Relaxed structures: InGaAsSb

In InGaAsSb, every Ga atom was replaced by B or Al. Each began in the structure of InGaAsSb, and the atoms and the lattice relaxed within its symmetry.

InGaAsSb (P4/mmm), unstable to distortion according to a learned potential, relaxed in OFR2 (VASP):
{"group": "P4/mmm", "cell": {"a": 3.996, "c": 5.782}, "sites": [["As", "1b", 0, 0, 0.5], ["Ga", "1a", 0, 0, 0], ["In", "1d", 0.5, 0.5, 0.5], ["Sb", "1c", 0.5, 0.5, 0]]}

InGaAsSb (P4/mmm), unstable to distortion according to a learned potential, relaxed in SCAN (GPAW):
{"group": "P4/mmm", "cell": {"a": 4.005, "c": 5.791}, "sites": [["As", "1b", 0, 0, 0.5], ["Ga", "1a", 0, 0, 0], ["In", "1d", 0.5, 0.5, 0.5], ["Sb", "1c", 0.5, 0.5, 0]]}

InGaAsSb (P4/mmm), unstable to distortion according to a learned potential, relaxed in HSE12 (VASP):
{"group": "P4/mmm", "cell": {"a": 3.978, "c": 5.884}, "sites": [["As", "1b", 0, 0, 0.5], ["Ga", "1a", 0, 0, 0], ["In", "1d", 0.5, 0.5, 0.5], ["Sb", "1c", 0.5, 0.5, 0]]}

InBAsSb (P4/mmm), unstable to distortion according to a learned potential, relaxed in PBEsol (VASP):
{"group": "P4/mmm", "cell": {"a": 3.747, "c": 5.726}, "sites": [["As", "1b", 0, 0, 0.5], ["B", "1a", 0, 0, 0], ["In", "1d", 0.5, 0.5, 0.5], ["Sb", "1c", 0.5, 0.5, 0]]}

InBAsSb (P4/mmm), unstable to distortion according to a learned potential, relaxed in LDA (GPAW):
{"group": "P4/mmm", "cell": {"a": 3.71, "c": 5.658}, "sites": [["As", "1b", 0, 0, 0.5], ["B", "1a", 0, 0, 0], ["In", "1d", 0.5, 0.5, 0.5], ["Sb", "1c", 0.5, 0.5, 0]]}

InBAsSb (P4/mmm), unstable to distortion according to a learned potential, relaxed in OFR2 (VASP):
{"group": "P4/mmm", "cell": {"a": 3.759, "c": 5.762}, "sites": [["As", "1b", 0, 0, 0.5], ["B", "1a", 0, 0, 0], ["In", "1d", 0.5, 0.5, 0.5], ["Sb", "1c", 0.5, 0.5, 0]]}

InBAsSb (P4/mmm), unstable to distortion according to a learned potential, relaxed in SCAN (GPAW):
{"group": "P4/mmm", "cell": {"a": 3.765, "c": 5.736}, "sites": [["As", "1b", 0, 0, 0.5], ["B", "1a", 0, 0, 0], ["In", "1d", 0.5, 0.5, 0.5], ["Sb", "1c", 0.5, 0.5, 0]]}

InBAsSb (P4/mmm), unstable to distortion according to a learned potential, relaxed in HSE06 (VASP):
{"group": "P4/mmm", "cell": {"a": 3.741, "c": 5.818}, "sites": [["As", "1b", 0, 0, 0.5], ["B", "1a", 0, 0, 0], ["In", "1d", 0.5, 0.5, 0.5], ["Sb", "1c", 0.5, 0.5, 0]]}

InBAsSb (P4/mmm), unstable to distortion according to a learned potential, relaxed in HSE12 (VASP):
{"group": "P4/mmm", "cell": {"a": 3.73, "c": 5.805}, "sites": [["As", "1b", 0, 0, 0.5], ["B", "1a", 0, 0, 0], ["In", "1d", 0.5, 0.5, 0.5], ["Sb", "1c", 0.5, 0.5, 0]]}

InBAsSb (P4/mmm), unstable to distortion according to a learned potential, relaxed in optB88-vdW (SIESTA):
{"group": "P4/mmm", "cell": {"a": 3.846, "c": 5.878}, "sites": [["As", "1b", 0, 0, 0.5], ["B", "1a", 0, 0, 0], ["In", "1d", 0.5, 0.5, 0.5], ["Sb", "1c", 0.5, 0.5, 0]]}

InAlAsSb (P4/mmm), unstable to distortion according to a learned potential, relaxed in r2SCAN (VASP):
{"group": "P4/mmm", "cell": {"a": 4.039, "c": 5.754}, "sites": [["Al", "1a", 0, 0, 0], ["As", "1b", 0, 0, 0.5], ["In", "1d", 0.5, 0.5, 0.5], ["Sb", "1c", 0.5, 0.5, 0]]}

InAlAsSb (P4/mmm), unstable to distortion according to a learned potential, relaxed in PBEsol (VASP):
{"group": "P4/mmm", "cell": {"a": 4.017, "c": 5.712}, "sites": [["Al", "1a", 0, 0, 0], ["As", "1b", 0, 0, 0.5], ["In", "1d", 0.5, 0.5, 0.5], ["Sb", "1c", 0.5, 0.5, 0]]}

InAlAsSb (P4/mmm), unstable to distortion according to a learned potential, relaxed in LDA (GPAW):
{"group": "P4/mmm", "cell": {"a": 3.975, "c": 5.653}, "sites": [["Al", "1a", 0, 0, 0], ["As", "1b", 0, 0, 0.5], ["In", "1d", 0.5, 0.5, 0.5], ["Sb", "1c", 0.5, 0.5, 0]]}

InAlAsSb (P4/mmm), unstable to distortion according to a learned potential, relaxed in OFR2 (VASP):
{"group": "P4/mmm", "cell": {"a": 4.014, "c": 5.715}, "sites": [["Al", "1a", 0, 0, 0], ["As", "1b", 0, 0, 0.5], ["In", "1d", 0.5, 0.5, 0.5], ["Sb", "1c", 0.5, 0.5, 0]]}

InAlAsSb (P4/mmm), unstable to distortion according to a learned potential, relaxed in SCAN (GPAW):
{"group": "P4/mmm", "cell": {"a": 4.021, "c": 5.709}, "sites": [["Al", "1a", 0, 0, 0], ["As", "1b", 0, 0, 0.5], ["In", "1d", 0.5, 0.5, 0.5], ["Sb", "1c", 0.5, 0.5, 0]]}

InAlAsSb (P4/mmm), unstable to distortion according to a learned potential, relaxed in HSE06 (VASP):
{"group": "P4/mmm", "cell": {"a": 4.009, "c": 5.768}, "sites": [["Al", "1a", 0, 0, 0], ["As", "1b", 0, 0, 0.5], ["In", "1d", 0.5, 0.5, 0.5], ["Sb", "1c", 0.5, 0.5, 0]]}

InAlAsSb (P4/mmm), unstable to distortion according to a learned potential, relaxed in HSE12 (VASP):
{"group": "P4/mmm", "cell": {"a": 3.999, "c": 5.736}, "sites": [["Al", "1a", 0, 0, 0], ["As", "1b", 0, 0, 0.5], ["In", "1d", 0.5, 0.5, 0.5], ["Sb", "1c", 0.5, 0.5, 0]]}

InAlAsSb (P4/mmm), unstable to distortion according to a learned potential, relaxed in optB88-vdW (SIESTA):
{"group": "P4/mmm", "cell": {"a": 4.108, "c": 5.846}, "sites": [["Al", "1a", 0, 0, 0], ["As", "1b", 0, 0, 0.5], ["In", "1d", 0.5, 0.5, 0.5], ["Sb", "1c", 0.5, 0.5, 0]]}

InAlAsSb (P4/mmm), held on the lattice of InGaAsSb, relaxed in r2SCAN (VASP):
{"group": "P4/mmm", "cell": {"a": 4.025, "c": 5.837}, "sites": [["Al", "1a", 0, 0, 0], ["As", "1b", 0, 0, 0.5], ["In", "1d", 0.5, 0.5, 0.5], ["Sb", "1c", 0.5, 0.5, 0]]}

InAlAsSb (P4/mmm), held on the lattice of InGaAsSb, relaxed in PBEsol (VASP):
{"group": "P4/mmm", "cell": {"a": 3.999, "c": 5.795}, "sites": [["Al", "1a", 0, 0, 0], ["As", "1b", 0, 0, 0.5], ["In", "1d", 0.5, 0.5, 0.5], ["Sb", "1c", 0.5, 0.5, 0]]}

InAlAsSb (P4/mmm), held on the lattice of InGaAsSb, relaxed in LDA (GPAW):
{"group": "P4/mmm", "cell": {"a": 3.957, "c": 5.723}, "sites": [["Al", "1a", 0, 0, 0], ["As", "1b", 0, 0, 0.5], ["In", "1d", 0.5, 0.5, 0.5], ["Sb", "1c", 0.5, 0.5, 0]]}

InAlAsSb (P4/mmm), held on the lattice of InGaAsSb, relaxed in OFR2 (VASP):
{"group": "P4/mmm", "cell": {"a": 3.996, "c": 5.782}, "sites": [["Al", "1a", 0, 0, 0], ["As", "1b", 0, 0, 0.5], ["In", "1d", 0.5, 0.5, 0.5], ["Sb", "1c", 0.5, 0.5, 0]]}

InAlAsSb (P4/mmm), held on the lattice of InGaAsSb, relaxed in SCAN (GPAW):
{"group": "P4/mmm", "cell": {"a": 4.005, "c": 5.792}, "sites": [["Al", "1a", 0, 0, 0], ["As", "1b", 0, 0, 0.5], ["In", "1d", 0.5, 0.5, 0.5], ["Sb", "1c", 0.5, 0.5, 0]]}

InAlAsSb (P4/mmm), held on the lattice of InGaAsSb, relaxed in HSE06 (VASP):
{"group": "P4/mmm", "cell": {"a": 3.986, "c": 5.913}, "sites": [["Al", "1a", 0, 0, 0], ["As", "1b", 0, 0, 0.5], ["In", "1d", 0.5, 0.5, 0.5], ["Sb", "1c", 0.5, 0.5, 0]]}

InAlAsSb (P4/mmm), held on the lattice of InGaAsSb, relaxed in HSE12 (VASP):
{"group": "P4/mmm", "cell": {"a": 3.978, "c": 5.884}, "sites": [["Al", "1a", 0, 0, 0], ["As", "1b", 0, 0, 0.5], ["In", "1d", 0.5, 0.5, 0.5], ["Sb", "1c", 0.5, 0.5, 0]]}

InAlAsSb (P4/mmm), held on the lattice of InGaAsSb, relaxed in optB88-vdW (SIESTA):
{"group": "P4/mmm", "cell": {"a": 4.105, "c": 5.942}, "sites": [["Al", "1a", 0, 0, 0], ["As", "1b", 0, 0, 0.5], ["In", "1d", 0.5, 0.5, 0.5], ["Sb", "1c", 0.5, 0.5, 0]]}
